Computed properties of RbNaMg2Bi2 (P4mm)

RbNaMg2Bi2 was modelled from RbNaMg2As2 (P4mm) by replacing As by Bi.

We optimised the atoms and lattice with plane-wave r2SCAN in VASP, keeping the symmetry. For comparison we relaxed it with PBEsol (VASP).

Computing times, on virtual CPUs of a shared Intel Xeon server
Method | k-points | One run
r2SCAN (VASP) | 6×6×3 | 2.1 min on 1 CPU
PBEsol (VASP) | 6×6×3 | 46 s on 1 CPU
TPSS (VASP) | 6×6×3 | 1.8 min on 1 CPU
B1WC (VASP) | 3×3×2 | 1.7 min on 1 CPU
HSE06 (VASP) | 3×3×2 | 2.4 min on 1 CPU
One run is the wall time to compute the 6-atom cell from scratch, at fixed geometry with those k-points, plus any analysis of its bands, orbitals and charges, which differs between methods.

Spin-orbit coupling is left out of the properties listed below, though the crystal holds Bi. For the thermal conductivity, force constants were fitted to randomly displaced supercells, with k-meshes of their own, for the phonons' Boltzmann equation with three-phonon, four-phonon and isotope scattering. The crystal is perfect, ordered and at its 0 K volume, and conduction and scattering by electrons are left out. With r2SCAN or PBEsol, half of about 90 measured crystals came within a fifth and nine in ten within a factor of 2, not counting the softest and most anharmonic, for which no value is given. Heat that tunnels between modes is added, by Wigner's formula. Where no program gave Born charges under r2SCAN, PBEsol's were used, which in eleven tests changed a value by up to 4%. Where vibrations are sensitive to thermal motion, as here, PBEsol has typically come out a sixth too low. A random alloy can conduct several times less than an ordered one, and tens of times less if its masses differ widely. A learned potential lacks long-range dipole forces, and is typically 10 to 25% from DFT.

The crystal is tetragonal (P4mm). Its primitive cell in POSCAR format:
RbNaMg2Bi2
1.0
4.8131 0 0
0 4.8131 0
0 0 8.7299
Na Mg Bi Rb
1 2 2 1
Direct
0.5 0.5 0.3288
0.5 0 0.624
0 0.5 0.624
0 0 0.4163
0.5 0.5 0.8192
0 0 0.9917

Property | Method and value
Band gap (eV) | r2SCAN gives 0.63, PBEsol gives 0.17
Formation energy (eV/atom) | r2SCAN gives −0.556, PBEsol gives −0.437
Volume per atom (Å³) | r2SCAN gives 33.71, PBEsol gives 32.83
Mean lattice thermal conductivity at 300 K (W/(m K)) | r2SCAN gives 1.38, PBEsol gives 1.28

In r2SCAN the gap is nearly direct; the valence edge is mainly Bi p.

At 0 K, PBEsol finds no imaginary vibration at the zone centre.